Crystal record: CdCrSSe (R3m)

This crystal was built from CdMnSSe (R3m; itself made from MnS by substitution) by replacing Mn by Cr.

The geometry is from PBEsol (420 eV cutoff) under symmetry constraints. Values from the machine-learned potential SevenNet-0 follow a separate relaxation.

Computing times, on virtual CPUs of a shared Intel Xeon (Granite Rapids) server
Method | k-points | One run
PBEsol | 12×12×12 | 2.5 min on 8 CPUs
r2SCAN | 12×12×12 | 2.1 min on 8 CPUs
SevenNet-0 | n/a | under 1 s on 1 CPU
One run is the wall time to compute the 8-atom cell from scratch, at fixed geometry with those k-points, plus any analysis of its bands, orbitals and charges, which differs between methods.

The density of states is a broadened average over interpolated bands, and can be 20% or more from the value at the Fermi level itself. The formation energy's elemental references include the S8 molecule. Bulk CdCrSSe was computed with one antiparallel order, which can lower its symmetry. At its relaxed geometry under PBEsol, the parallel order ends about 75 meV per magnetic atom higher, and no other order was tried.

Property | PBEsol | SevenNet-0
Formation energy (eV/atom) | −0.398 | −0.440
Volume per atom (Å³) | 18.65 | 20.15
Density of states within 0.4 eV of E_F (states/eV per atom) | 0.34 | n/a

It has no band gap in PBEsol.

At 0 K, SevenNet-0 finds it unstable, with imaginary vibration at the zone centre (down to 35i cm⁻¹).

Trigonal, R3m (No. 160, hexagonal axes), with a = 3.650 Å, c = 19.402 Å
S 3a (0, 0, 0.2368)
Cr 3a (0, 0, 0.5040)
Se 3a (0, 0, 0.7634)
Cd 3a (0, 0, 0.9958)